Relaxed structures: In5AlN5As

One point defect at a time was put into In5AlN5As: Al-on-In antisite (site 1 of 5); As-on-In antisite (site 3 of 5); O interstitial. The perfect cell has 36 atoms. Its lattice was held, and the atoms relaxed.

In5AlN5As (P3m1), relaxed in r2SCAN+D3(BJ)-ATM:
{"group": "P3m1", "cell": {"a": 3.552, "c": 17.842}, "sites": [["Al", "1a", 0, 0, 0.1654], ["As", "1a", 0, 0, 0.6153], ["In", "1a", 0, 0, 0.4654], ["In", "1a", 0, 0, 0.8577], ["In", "1b", "1/3", "2/3", 0.0171], ["In", "1b", "1/3", "2/3", 0.3062], ["In", "1b", "1/3", "2/3", 0.6983], ["N", "1a", 0, 0, 0.2699], ["N", "1a", 0, 0, 0.9784], ["N", "1b", "1/3", "2/3", 0.1398], ["N", "1b", "1/3", "2/3", 0.4288], ["N", "1b", "1/3", "2/3", 0.8175]]}

A neutral Al-on-In antisite (site 1 of 5) in In5AlN5As (P3m1), 36-atom cell, relaxed in r2SCAN:
{"group": "P31m", "cell": {"a": 6.169, "c": 17.881}, "sites": [["Al", "1a", 0, 0, 0.9802], ["Al", "3c", 0, 0.6694, 0.8391], ["As", "3c", 0, 0.6591, 0.3827], ["In", "1a", 0, 0, 0.3036], ["In", "1a", 0, 0, 0.6945], ["In", "2b", "1/3", "2/3", 0.2965], ["In", "2b", "1/3", "2/3", 0.6978], ["In", "2b", "1/3", "2/3", 0.9841], ["In", "3c", 0, 0.6651, 0.5354], ["In", "3c", 0, 0.6745, 0.1377], ["N", "1a", 0, 0, 0.1839], ["N", "1a", 0, 0, 0.5714], ["N", "1a", 0, 0, 0.8717], ["N", "2b", "1/3", "2/3", 0.176], ["N", "2b", "1/3", "2/3", 0.5738], ["N", "2b", "1/3", "2/3", 0.8625], ["N", "3c", 0, 0.6698, 0.734], ["N", "3c", 0, 0.6998, 0.0156]]}

A neutral Al-on-In antisite (site 1 of 5) in In5AlN5As (P3m1), 36-atom cell, relaxed in PBEsol:
{"group": "P31m", "cell": {"a": 6.144, "c": 17.885}, "sites": [["Al", "1a", 0, 0, 0.0197], ["Al", "3c", 0, 0.6694, 0.1605], ["As", "3c", 0, 0.6572, 0.6169], ["In", "1a", 0, 0, 0.3058], ["In", "1a", 0, 0, 0.6962], ["In", "2b", "1/3", "2/3", 0.0159], ["In", "2b", "1/3", "2/3", 0.3026], ["In", "2b", "1/3", "2/3", 0.7041], ["In", "3c", 0, 0.6651, 0.4648], ["In", "3c", 0, 0.6746, 0.8623], ["N", "1a", 0, 0, 0.1283], ["N", "1a", 0, 0, 0.4287], ["N", "1a", 0, 0, 0.8159], ["N", "2b", "1/3", "2/3", 0.1374], ["N", "2b", "1/3", "2/3", 0.4263], ["N", "2b", "1/3", "2/3", 0.8242], ["N", "3c", 0, 0.6697, 0.2661], ["N", "3c", 0, 0.6988, 0.9842]]}

A neutral Al-on-In antisite (site 1 of 5) in In5AlN5As (P3m1), 36-atom cell, relaxed in r2SCAN+D3(BJ)-ATM:
{"group": "P31m", "cell": {"a": 6.151, "c": 17.842}, "sites": [["Al", "1a", 0, 0, 0.9801], ["Al", "3c", 0, 0.6695, 0.8391], ["As", "3c", 0, 0.6586, 0.3829], ["In", "1a", 0, 0, 0.3039], ["In", "1a", 0, 0, 0.6943], ["In", "2b", "1/3", "2/3", 0.2965], ["In", "2b", "1/3", "2/3", 0.6977], ["In", "2b", "1/3", "2/3", 0.9841], ["In", "3c", 0, 0.665, 0.5351], ["In", "3c", 0, 0.6746, 0.1377], ["N", "1a", 0, 0, 0.1842], ["N", "1a", 0, 0, 0.5712], ["N", "1a", 0, 0, 0.8716], ["N", "2b", "1/3", "2/3", 0.176], ["N", "2b", "1/3", "2/3", 0.5737], ["N", "2b", "1/3", "2/3", 0.8625], ["N", "3c", 0, 0.6699, 0.734], ["N", "3c", 0, 0.6999, 0.0156]]}

A neutral As-on-In antisite (site 3 of 5) in In5AlN5As (P3m1), 36-atom cell, relaxed in r2SCAN:
{"group": "P31m", "cell": {"a": 6.169, "c": 17.881}, "sites": [["Al", "3c", 0, 0.6674, 0.8343], ["As", "1a", 0, 0, 0.694], ["As", "3c", 0, 0.6667, 0.3849], ["In", "1a", 0, 0, 0.3017], ["In", "1a", 0, 0, 0.9828], ["In", "2b", "1/3", "2/3", 0.3016], ["In", "2b", "1/3", "2/3", 0.6934], ["In", "2b", "1/3", "2/3", 0.9827], ["In", "3c", 0, 0.6667, 0.1422], ["In", "3c", 0, 0.6673, 0.5349], ["N", "1a", 0, 0, 0.1824], ["N", "1a", 0, 0, 0.5766], ["N", "1a", 0, 0, 0.8599], ["N", "2b", "1/3", "2/3", 0.1823], ["N", "2b", "1/3", "2/3", 0.5711], ["N", "2b", "1/3", "2/3", 0.8598], ["N", "3c", 0, 0.6657, 0.7295], ["N", "3c", 0, 0.6666, 0.0212]]}

A neutral As-on-In antisite (site 3 of 5) in In5AlN5As (P3m1), 36-atom cell, relaxed in PBEsol:
{"group": "P31m", "cell": {"a": 6.144, "c": 17.885}, "sites": [["Al", "3c", 0, 0.6672, 0.165], ["As", "1a", 0, 0, 0.3056], ["As", "3c", 0, 0.6656, 0.6149], ["In", "1a", 0, 0, 0.0173], ["In", "1a", 0, 0, 0.6983], ["In", "2b", "1/3", "2/3", 0.0173], ["In", "2b", "1/3", "2/3", 0.3068], ["In", "2b", "1/3", "2/3", 0.6991], ["In", "3c", 0, 0.6671, 0.858], ["In", "3c", 0, 0.6678, 0.4655], ["N", "1a", 0, 0, 0.14], ["N", "1a", 0, 0, 0.4238], ["N", "1a", 0, 0, 0.8174], ["N", "2b", "1/3", "2/3", 0.1401], ["N", "2b", "1/3", "2/3", 0.4288], ["N", "2b", "1/3", "2/3", 0.8181], ["N", "3c", 0, 0.6667, 0.9788], ["N", "3c", 0, 0.6682, 0.2703]]}

A neutral As-on-In antisite (site 3 of 5) in In5AlN5As (P3m1), 36-atom cell, relaxed in r2SCAN+D3(BJ)-ATM:
{"group": "P31m", "cell": {"a": 6.151, "c": 17.842}, "sites": [["Al", "3c", 0, 0.6673, 0.8343], ["As", "1a", 0, 0, 0.6939], ["As", "3c", 0, 0.6666, 0.3851], ["In", "1a", 0, 0, 0.3018], ["In", "1a", 0, 0, 0.9828], ["In", "2b", "1/3", "2/3", 0.3017], ["In", "2b", "1/3", "2/3", 0.6932], ["In", "2b", "1/3", "2/3", 0.9826], ["In", "3c", 0, 0.6667, 0.1422], ["In", "3c", 0, 0.6675, 0.5347], ["N", "1a", 0, 0, 0.1825], ["N", "1a", 0, 0, 0.5767], ["N", "1a", 0, 0, 0.8598], ["N", "2b", "1/3", "2/3", 0.1824], ["N", "2b", "1/3", "2/3", 0.571], ["N", "2b", "1/3", "2/3", 0.8597], ["N", "3c", 0, 0.6658, 0.7294], ["N", "3c", 0, 0.6666, 0.0212]]}

A neutral O interstitial in In5AlN5As (P3m1), 36-atom cell, relaxed in r2SCAN (doubtful: a reported test of magnetic order or of stability may not show what is said of it):
37
Lattice="0 -6.1694 0 -5.3429 -3.0847 0 0 0 -17.8809" pbc="T T T"
In -5.235 -5.06 -17.595
In -1.657 -5.088 -17.595
In -3.478 -2.008 -17.576
N -1.628 -5.064 -15.419
N -5.199 -5.047 -15.419
N -3.433 -1.982 -15.413
Al -3.412 -6.092 -14.975
Al -1.639 -2.994 -14.975
Al -5.191 -2.997 -14.928
N -3.394 -6.087 -13.131
N -5.179 -2.99 -13.065
N -1.626 -2.98 -13.131
In -5.172 -5.084 -12.475
In -1.646 -5.022 -12.475
In -3.376 -1.949 -12.431
N -5.104 -5.084 -10.327
N -1.612 -4.963 -10.327
N -3.343 -1.93 -10.256
In -5.193 -2.998 -9.845
In -3.298 -6.046 -9.507
In -1.542 -2.919 -9.507
O -1.147 -0.662 -8.134
As -4.902 -6.972 -7.345
As -3.146 -3.844 -7.345
As -0.15 -0.086 -6.806
In -3.039 -1.754 -5.468
In -2.158 -5.237 -5.267
In -0.272 -2.335 -5.267
N -3.507 -2.025 -3.276
N -5.252 -5.14 -3.16
N -1.734 -5.063 -3.16
In -5.264 -3.039 -2.603
In -3.492 -6.173 -2.484
In -1.749 -3.022 -2.484
N -5.238 -3.024 -0.434
N -3.454 -6.118 -0.343
N -1.683 -3.017 -0.343

A neutral O interstitial in In5AlN5As (P3m1), 36-atom cell, relaxed in PBEsol (doubtful: a reported test of magnetic order or of stability may not show what is said of it):
37
Lattice="0 -6.1442 0 -5.321 -3.0721 0 0 0 -17.8852" pbc="T T T"
In -1.656 -5.072 -17.597
In -5.22 -5.043 -17.597
In -3.471 -2.004 -17.576
N -5.167 -5.021 -15.425
N -1.611 -5.037 -15.425
N -3.408 -1.967 -15.416
Al -3.386 -6.058 -14.982
Al -1.618 -2.975 -14.982
Al -5.16 -2.979 -14.934
N -3.359 -6.05 -13.128
N -5.139 -2.967 -13.062
N -1.598 -2.956 -13.128
In -5.13 -5.051 -12.458
In -1.618 -4.989 -12.458
In -3.342 -1.93 -12.423
N -5.034 -5.042 -10.312
N -1.562 -4.911 -10.312
N -3.29 -1.9 -10.25
In -5.131 -2.962 -9.835
In -3.234 -6.004 -9.486
In -1.496 -2.87 -9.486
O -1.242 -0.717 -8.177
As -4.895 -6.95 -7.361
As -3.146 -3.836 -7.361
As -0.213 -0.123 -6.85
In -3.065 -1.77 -5.474
In -2.173 -5.208 -5.272
In -0.276 -2.349 -5.272
N -3.516 -2.03 -3.285
N -5.26 -5.134 -3.166
N -1.755 -5.061 -3.166
In -5.267 -3.041 -2.607
In -3.503 -6.163 -2.486
In -1.768 -3.024 -2.486
N -5.223 -3.016 -0.441
N -3.448 -6.097 -0.348
N -1.683 -3.01 -0.348

A neutral O interstitial in In5AlN5As (P3m1), 36-atom cell, relaxed in r2SCAN+D3(BJ)-ATM (doubtful: a reported test of magnetic order or of stability may not show what is said of it):
37
Lattice="0 -6.1514 0 -5.3273 -3.0757 0 0 0 -17.8425" pbc="T T T"
In -1.65 -5.073 -17.556
In -5.218 -5.044 -17.556
In -3.468 -2.002 -17.537
N -5.175 -5.027 -15.385
N -1.614 -5.044 -15.385
N -3.414 -1.971 -15.378
Al -3.393 -6.068 -14.942
Al -5.168 -2.983 -14.893
Al -1.624 -2.98 -14.942
N -3.372 -6.062 -13.1
N -1.608 -2.965 -13.1
N -5.152 -2.975 -13.032
In -5.145 -5.063 -12.438
In -1.63 -5 -12.438
In -3.353 -1.936 -12.399
N -5.066 -5.059 -10.294
N -1.587 -4.934 -10.294
N -3.312 -1.912 -10.23
In -5.157 -2.977 -9.816
In -3.266 -6.02 -9.472
In -1.519 -2.894 -9.472
O -1.188 -0.686 -8.122
As -4.914 -6.97 -7.345
As -3.166 -3.846 -7.345
As -0.183 -0.106 -6.798
In -3.053 -1.763 -5.463
In -2.184 -5.23 -5.261
In -0.294 -2.353 -5.261
N -3.506 -2.024 -3.274
N -5.243 -5.13 -3.163
N -1.737 -5.051 -3.163
In -5.258 -3.036 -2.603
In -3.489 -6.16 -2.481
In -1.752 -3.017 -2.481
N -5.222 -3.015 -0.438
N -3.443 -6.1 -0.345
N -1.677 -3.008 -0.345
